Relaxed structures: HfNb2Mo

In HfNb2Mo, one Hf atom in 8 was replaced by Sc, Zr or Ta. All runs used one cell of 32 atoms, in which the atoms and the lattice relaxed.

HfNb2Mo (F-43m), relaxed in r2SCAN:
{"group": "F-43m", "cell": {"a": 6.613}, "sites": [["Hf", "4a", 0, 0, 0], ["Mo", "4c", 0.25, 0.25, 0.25], ["Nb", "4b", 0, 0, 0.5], ["Nb", "4d", 0.25, 0.25, 0.75]]}

HfNb2Mo (F-43m), relaxed in PBEsol:
{"group": "F-43m", "cell": {"a": 6.551}, "sites": [["Hf", "4a", 0, 0, 0], ["Mo", "4c", 0.25, 0.25, 0.25], ["Nb", "4b", 0, 0, 0.5], ["Nb", "4d", 0.25, 0.25, 0.75]]}

Sc substituting for Hf in HfNb2Mo (F-43m), 1 in 8, relaxed in r2SCAN:
{"group": "F-43m", "cell": {"a": 13.226}, "sites": [["Hf", "4b", 0, 0, 0.5], ["Hf", "24g", 0.0002, 0.25, 0.25], ["Mo", "16e", 0.1251, 0.1251, 0.3749], ["Mo", "16e", 0.126, 0.126, 0.874], ["Nb", "4c", 0.25, 0.25, 0.25], ["Nb", "4d", 0.25, 0.25, 0.75], ["Nb", "16e", 0.1249, 0.1249, 0.6249], ["Nb", "16e", 0.1255, 0.1255, 0.1255], ["Nb", "24f", 0, 0, 0.2492], ["Sc", "4a", 0, 0, 0]]}

Sc substituting for Hf in HfNb2Mo (F-43m), 1 in 8, relaxed in PBEsol:
{"group": "F-43m", "cell": {"a": 13.101}, "sites": [["Hf", "4b", 0, 0, 0.5], ["Hf", "24g", 0.0002, 0.25, 0.25], ["Mo", "16e", 0.125, 0.125, 0.375], ["Mo", "16e", 0.126, 0.126, 0.874], ["Nb", "4c", 0.25, 0.25, 0.25], ["Nb", "4d", 0.25, 0.25, 0.75], ["Nb", "16e", 0.1249, 0.1249, 0.6249], ["Nb", "16e", 0.1253, 0.1253, 0.1253], ["Nb", "24f", 0, 0, 0.2492], ["Sc", "4a", 0, 0, 0]]}

Zr substituting for Hf in HfNb2Mo (F-43m), 1 in 8, relaxed in r2SCAN:
{"group": "F-43m", "cell": {"a": 13.231}, "sites": [["Hf", "4b", 0, 0, 0.5], ["Hf", "24g", 0.0011, 0.25, 0.25], ["Mo", "16e", 0.1248, 0.1248, 0.3752], ["Mo", "16e", 0.1253, 0.1253, 0.8747], ["Nb", "4c", 0.25, 0.25, 0.25], ["Nb", "4d", 0.25, 0.25, 0.75], ["Nb", "16e", 0.1236, 0.1236, 0.1236], ["Nb", "16e", 0.1261, 0.1261, 0.6261], ["Nb", "24f", 0, 0, 0.2523], ["Zr", "4a", 0, 0, 0]]}

Zr substituting for Hf in HfNb2Mo (F-43m), 1 in 8, relaxed in PBEsol:
{"group": "F-43m", "cell": {"a": 13.105}, "sites": [["Hf", "4b", 0, 0, 0.5], ["Hf", "24g", 0.0003, 0.25, 0.25], ["Mo", "16e", 0.125, 0.125, 0.875], ["Mo", "16e", 0.125, 0.125, 0.375], ["Nb", "4c", 0.25, 0.25, 0.25], ["Nb", "4d", 0.25, 0.25, 0.75], ["Nb", "16e", 0.1243, 0.1243, 0.1243], ["Nb", "16e", 0.1255, 0.1255, 0.6255], ["Nb", "24f", 0, 0, 0.2516], ["Zr", "4a", 0, 0, 0]]}

Ta substituting for Hf in HfNb2Mo (F-43m), 1 in 8, relaxed in r2SCAN:
{"group": "F-43m", "cell": {"a": 13.206}, "sites": [["Hf", "4b", 0, 0, 0.5], ["Hf", "24g", 0.0002, 0.25, 0.25], ["Mo", "16e", 0.1223, 0.1223, 0.8777], ["Mo", "16e", 0.1253, 0.1253, 0.3747], ["Nb", "4c", 0.25, 0.25, 0.25], ["Nb", "4d", 0.25, 0.25, 0.75], ["Nb", "16e", 0.1222, 0.1222, 0.1222], ["Nb", "16e", 0.1258, 0.1258, 0.6258], ["Nb", "24f", 0, 0, 0.251], ["Ta", "4a", 0, 0, 0]]}

Ta substituting for Hf in HfNb2Mo (F-43m), 1 in 8, relaxed in PBEsol:
{"group": "F-43m", "cell": {"a": 13.083}, "sites": [["Hf", "4b", 0, 0, 0.5], ["Hf", "24g", 0, 0.25, 0.75], ["Mo", "16e", 0.1227, 0.1227, 0.8773], ["Mo", "16e", 0.1254, 0.1254, 0.3746], ["Nb", "4c", 0.25, 0.25, 0.25], ["Nb", "4d", 0.25, 0.25, 0.75], ["Nb", "16e", 0.123, 0.123, 0.123], ["Nb", "16e", 0.1255, 0.1255, 0.6255], ["Nb", "24f", 0, 0, 0.2502], ["Ta", "4a", 0, 0, 0]]}
